Relaxed structures: As3P

In As3P, one P atom in 8 was replaced by Si or Bi. All runs used one cell of 32 atoms, in which the atoms and the lattice relaxed.

As3P (R-3m), relaxed in PBEsol (VASP):
{"group": "R-3m", "cell": {"a": 7.434, "c": 10.0}, "sites": [["As", "18h", 0.0088, 0.5044, 0.2694], ["P", "6c", 0, 0, 0.276]]}

Si substituting for P in As3P (R-3m), 1 in 8, relaxed in PBEsol (VASP):
{"group": "R3m", "cell": {"a": 14.807, "c": 9.979}, "sites": [["As", "9b", 0.081, 0.162, 0.1441], ["As", "9b", 0.0853, 0.1706, 0.6869], ["As", "9b", 0.1624, 0.0812, 0.3502], ["As", "9b", 0.1675, 0.0838, 0.8188], ["As", "18c", 0.0045, 0.2514, 0.4817], ["As", "18c", 0.0843, 0.4143, 0.6866], ["P", "3a", 0, 0, 0.4713], ["P", "9b", 0.1668, 0.3335, 0.8077], ["P", "9b", 0.1669, 0.3338, 0.3615], ["Si", "3a", 0, 0, 0.0115]]}

Bi substituting for P in As3P (R-3m), 1 in 8, relaxed in PBEsol (VASP):
{"group": "R3m", "cell": {"a": 14.99, "c": 10.122}, "sites": [["As", "9b", 0.086, 0.172, 0.685], ["As", "9b", 0.0902, 0.1804, 0.158], ["As", "9b", 0.1613, 0.0807, 0.3518], ["As", "9b", 0.1733, 0.0867, 0.8081], ["As", "18c", 0.006, 0.2513, 0.4796], ["As", "18c", 0.0825, 0.412, 0.6891], ["Bi", "3a", 0, 0, 0.0151], ["P", "3a", 0, 0, 0.4702], ["P", "9b", 0.0008, 0.5004, 0.4731], ["P", "9b", 0.0034, 0.5017, 0.025]]}
